Relaxed structures: Sc2AlInO6

In Sc2AlInO6, every Sc atom was replaced by Y, La or Lu. Each began in the structure of Sc2AlInO6, and the atoms and the lattice relaxed within its symmetry.

Sc2AlInO6 (P21/c), relaxed in r2SCAN:
{"group": "P2_1/c", "cell": {"a": 5.079, "b": 5.389, "c": 9.173, "beta": 122.77}, "sites": [["Al", "2d", 0.5, 0, 0.5], ["In", "2a", 0, 0, 0], ["O", "4e", 0.1188, 0.0728, 0.2676], ["O", "4e", 0.2765, 0.6768, 0.0715], ["O", "4e", 0.4142, 0.2065, 0.083], ["Sc", "4e", 0.2744, 0.0628, 0.7481]]}

Sc2AlInO6 (P21/c), relaxed in r2SCAN+rVV10:
{"group": "P2_1/c", "cell": {"a": 5.07, "b": 5.387, "c": 9.141, "beta": 122.97}, "sites": [["Al", "2d", 0.5, 0, 0.5], ["In", "2a", 0, 0, 0], ["O", "4e", 0.1193, 0.0724, 0.2676], ["O", "4e", 0.2742, 0.6757, 0.0705], ["O", "4e", 0.4151, 0.2058, 0.0827], ["Sc", "4e", 0.2734, 0.0637, 0.7478]]}

Y2AlInO6 (P21/c), relaxed in PBEsol:
{"group": "P2_1/c", "cell": {"a": 5.302, "b": 5.614, "c": 9.337, "beta": 124.46}, "sites": [["Al", "2d", 0.5, 0, 0.5], ["In", "2a", 0, 0, 0], ["O", "4e", 0.1452, 0.0492, 0.2662], ["O", "4e", 0.2655, 0.6804, 0.0577], ["O", "4e", 0.3919, 0.2101, 0.0672], ["Y", "4e", 0.269, 0.0662, 0.7486]]}

Y2AlInO6 (P21/c), relaxed in r2SCAN+rVV10:
{"group": "P2_1/c", "cell": {"a": 5.308, "b": 5.613, "c": 9.33, "beta": 124.56}, "sites": [["Al", "2d", 0.5, 0, 0.5], ["In", "2a", 0, 0, 0], ["O", "4e", 0.1486, 0.0468, 0.266], ["O", "4e", 0.2639, 0.6806, 0.0562], ["O", "4e", 0.3896, 0.2101, 0.0649], ["Y", "4e", 0.2677, 0.0655, 0.7487]]}

La2AlInO6 (P21/c), relaxed in PBEsol:
{"group": "P2_1/c", "cell": {"a": 5.563, "b": 5.633, "c": 9.633, "beta": 124.82}, "sites": [["Al", "2d", 0.5, 0, 0.5], ["In", "2a", 0, 0, 0], ["La", "4e", 0.2608, 0.0394, 0.7504], ["O", "4e", 0.1776, 0.0241, 0.2652], ["O", "4e", 0.2717, 0.6972, 0.0455], ["O", "4e", 0.3541, 0.2241, 0.0493]]}

La2AlInO6 (P21/c), relaxed in r2SCAN+rVV10:
{"group": "P2_1/c", "cell": {"a": 5.581, "b": 5.611, "c": 9.65, "beta": 124.92}, "sites": [["Al", "2d", 0.5, 0, 0.5], ["In", "2a", 0, 0, 0], ["La", "4e", 0.259, 0.0327, 0.7506], ["O", "4e", 0.1823, 0.0192, 0.2649], ["O", "4e", 0.2731, 0.7008, 0.0433], ["O", "4e", 0.3471, 0.2272, 0.0457]]}

Lu2AlInO6 (P21/c), relaxed in PBEsol:
{"group": "P2_1/c", "cell": {"a": 5.232, "b": 5.56, "c": 9.278, "beta": 124.13}, "sites": [["Al", "2d", 0.5, 0, 0.5], ["In", "2a", 0, 0, 0], ["Lu", "4e", 0.2712, 0.0673, 0.7484], ["O", "4e", 0.136, 0.0559, 0.2666], ["O", "4e", 0.2678, 0.6784, 0.0618], ["O", "4e", 0.4002, 0.2082, 0.0723]]}

Lu2AlInO6 (P21/c), relaxed in r2SCAN+rVV10:
{"group": "P2_1/c", "cell": {"a": 5.228, "b": 5.558, "c": 9.254, "beta": 124.25}, "sites": [["Al", "2d", 0.5, 0, 0.5], ["In", "2a", 0, 0, 0], ["Lu", "4e", 0.2702, 0.0673, 0.7485], ["O", "4e", 0.1381, 0.0541, 0.2664], ["O", "4e", 0.2661, 0.6781, 0.0606], ["O", "4e", 0.399, 0.2079, 0.0706]]}

Y2AlInO6 (P21/c), held on the lattice of Sc2AlInO6, relaxed in r2SCAN:
{"group": "P2_1/c", "cell": {"a": 5.079, "b": 5.388, "c": 9.174, "beta": 122.76}, "sites": [["Al", "2d", 0.5, 0, 0.5], ["In", "2a", 0, 0, 0], ["O", "4e", 0.1549, 0.0381, 0.2666], ["O", "4e", 0.2618, 0.6799, 0.0573], ["O", "4e", 0.3913, 0.209, 0.0626], ["Y", "4e", 0.2734, 0.0666, 0.7507]]}

Y2AlInO6 (P21/c), held on the lattice of Sc2AlInO6, relaxed in PBEsol:
{"group": "P2_1/c", "cell": {"a": 5.067, "b": 5.378, "c": 9.166, "beta": 122.69}, "sites": [["Al", "2d", 0.5, 0, 0.5], ["In", "2a", 0, 0, 0], ["O", "4e", 0.1524, 0.0392, 0.2668], ["O", "4e", 0.2624, 0.6794, 0.0588], ["O", "4e", 0.3939, 0.2084, 0.0642], ["Y", "4e", 0.2746, 0.0681, 0.7508]]}

Y2AlInO6 (P21/c), held on the lattice of Sc2AlInO6, relaxed in r2SCAN+rVV10:
{"group": "P2_1/c", "cell": {"a": 5.07, "b": 5.387, "c": 9.141, "beta": 122.98}, "sites": [["Al", "2d", 0.5, 0, 0.5], ["In", "2a", 0, 0, 0], ["O", "4e", 0.1551, 0.0377, 0.2665], ["O", "4e", 0.2601, 0.6792, 0.0565], ["O", "4e", 0.3918, 0.2086, 0.0622], ["Y", "4e", 0.2729, 0.0674, 0.7505]]}
